Zr2SnTiO8 (I-42m)

Zr2SnTiO8 was built from Zr3GeO8 (I-42m) by replacing 33.3% of the Zr by Sn in an ordered pattern, then replacing Ge by Ti.

How was it computed?
We optimised the atoms and lattice with plane-wave PBE in our DFT code, keeping the symmetry. We then ran the hybrid HSE06 (VASP) on the result. For comparison we relaxed it with the machine-learned potential MACE-MPA-0.

Computing times, on virtual CPUs of a shared Intel Xeon (Granite Rapids) server
Method | k-points | One run
PBE (our DFT code) | 6×6×6 | 64 s on 1 CPU
r2SCAN (our DFT code) | 6×6×6 | 60 s on 1 CPU
HSE06 (VASP) | 3×3×3 | not given
MACE-MPA-0 | n/a | under 1 s on 1 CPU
One run is the wall time to compute the 12-atom cell from scratch, at fixed geometry with those k-points, plus any analysis of its bands, orbitals and charges, which differs between methods.

Where are the atoms?
The crystal is tetragonal (I-42m). Its primitive cell in POSCAR format:
Zr2SnTiO8
1.0
-2.5342 2.5342 5.3027
2.5342 -2.5342 5.3027
2.5342 2.5342 -5.3027
O Ti Sn Zr
8 1 1 2
Direct
0.5481 0.5481 0.415
0.4519 0.8669 0
0.8669 0.4519 0
0.1331 0.1331 0.585
0.314 0.314 0.4489
0.686 0.1349 0
0.1349 0.686 0
0.8651 0.8651 0.5511
0 0 0
0.5 0.5 0
0.75 0.25 0.5
0.25 0.75 0.5

What does the calculation predict?
Property | Method and value
Band gap (eV) | PBE gives 2.12, HSE06 gives 3.64
Formation energy (eV/atom) | PBE gives −2.776, MACE-MPA-0 gives −2.919
Volume per atom (Å³) | PBE gives 11.35, MACE-MPA-0 gives 11.42
Harmonic-mean hole mass (m_e) | PBE gives 2.10
Highest TO phonon at Γ (cm⁻¹) | PBE gives 697, MACE-MPA-0 gives 706

In PBE the gap is nearly direct; the valence edge is mainly O p; the conduction edge is mainly Ti d and Sn s.

What is known of its stability?
At 0 K, PBE finds it unstable against strain.